Relaxed structures: BaZrSe3

In BaZrSe3, every Se atom was replaced by S or Te. Each began in the structure of BaZrSe3, and the atoms and the lattice relaxed within its symmetry.

BaZrSe3 (P63/mmc), unstable to distortion according to a learned potential, relaxed in PBE (Quantum ESPRESSO):
{"group": "P6_3/mmc", "cell": {"a": 7.217, "c": 6.424}, "sites": [["Ba", "2d", "1/3", "2/3", 0.75], ["Se", "6h", 0.1732, 0.3463, 0.25], ["Zr", "2a", 0, 0, 0]]}

BaZrTe3 (P63/mmc), unstable to distortion according to a learned potential, relaxed in PBE (Quantum ESPRESSO):
{"group": "P6_3/mmc", "cell": {"a": 7.786, "c": 6.658}, "sites": [["Ba", "2d", "1/3", "2/3", 0.75], ["Te", "6h", 0.1769, 0.3538, 0.25], ["Zr", "2a", 0, 0, 0]]}

BaZrS3 (P63/mmc), held on the lattice of BaZrSe3, relaxed in PBE (Quantum ESPRESSO):
{"group": "P6_3/mmc", "cell": {"a": 7.218, "c": 6.425}, "sites": [["Ba", "2d", "1/3", "2/3", 0.75], ["S", "6h", 0.1627, 0.3253, 0.25], ["Zr", "2a", 0, 0, 0]]}
